Relaxed structures: KRb2Au3Sb2

In KRb2Au3Sb2, one K atom in 4 was replaced by Sr or Ba. All runs used one cell of 32 atoms, in which the atoms and the lattice relaxed.

KRb2Au3Sb2 (R-3m), relaxed in r2SCAN (VASP):
{"group": "R-3m", "cell": {"a": 6.493, "c": 21.852}, "sites": [["Au", "9e", 0, 0.5, 0], ["K", "3b", 0, 0, 0.5], ["Rb", "6c", 0, 0, 0.081], ["Sb", "6c", 0, 0, 0.2465]]}

KRb2Au3Sb2 (R-3m), relaxed in PBEsol (VASP):
{"group": "R-3m", "cell": {"a": 6.349, "c": 21.804}, "sites": [["Au", "9e", 0, 0.5, 0], ["K", "3b", 0, 0, 0.5], ["Rb", "6c", 0, 0, 0.0814], ["Sb", "6c", 0, 0, 0.245]]}

Sr substituting for K in KRb2Au3Sb2 (R-3m), 1 in 4, relaxed in r2SCAN (VASP):
{"group": "R-3m", "cell": {"a": 13.129, "c": 21.393}, "sites": [["Au", "18g", 0, 0.2422, 0.5], ["Au", "18h", 0.0743, 0.1486, 0.1426], ["K", "9e", 0, 0.5, 0], ["Rb", "6c", 0, 0, 0.4136], ["Rb", "18h", 0.012, 0.506, 0.4213], ["Sb", "6c", 0, 0, 0.2435], ["Sb", "18h", 0.0091, 0.5046, 0.2569], ["Sr", "3a", 0, 0, 0]]}

Sr substituting for K in KRb2Au3Sb2 (R-3m), 1 in 4, relaxed in PBEsol (VASP):
{"group": "R-3m", "cell": {"a": 12.793, "c": 21.33}, "sites": [["Au", "18g", 0, 0.2438, 0.5], ["Au", "18h", 0.0761, 0.1521, 0.1487], ["K", "9e", 0, 0.5, 0], ["Rb", "6c", 0, 0, 0.4148], ["Rb", "18h", 0.0105, 0.5053, 0.4211], ["Sb", "6c", 0, 0, 0.2482], ["Sb", "18h", 0.0072, 0.5036, 0.2584], ["Sr", "3a", 0, 0, 0]]}

Ba substituting for K in KRb2Au3Sb2 (R-3m), 1 in 4, relaxed in r2SCAN (VASP):
{"group": "R-3m", "cell": {"a": 13.0, "c": 21.522}, "sites": [["Au", "18g", 0, 0.2497, 0.5], ["Au", "18h", 0.0766, 0.1531, 0.1562], ["Ba", "3a", 0, 0, 0], ["K", "9e", 0, 0.5, 0], ["Rb", "6c", 0, 0, 0.4186], ["Rb", "18h", 0.0102, 0.5051, 0.4206], ["Sb", "6c", 0, 0, 0.2536], ["Sb", "18h", 0.0001, 0.5, 0.2552]]}

Ba substituting for K in KRb2Au3Sb2 (R-3m), 1 in 4, relaxed in PBEsol (VASP):
{"group": "R-3m", "cell": {"a": 12.703, "c": 21.449}, "sites": [["Au", "18g", 0, 0.2504, 0.5], ["Au", "18h", 0.0779, 0.1558, 0.1585], ["Ba", "3a", 0, 0, 0], ["K", "9e", 0, 0.5, 0], ["Rb", "6c", 0, 0, 0.4187], ["Rb", "18h", 0.009, 0.5045, 0.4203], ["Sb", "6c", 0, 0, 0.2554], ["Sb", "18h", 0, 0.5, 0.7431]]}
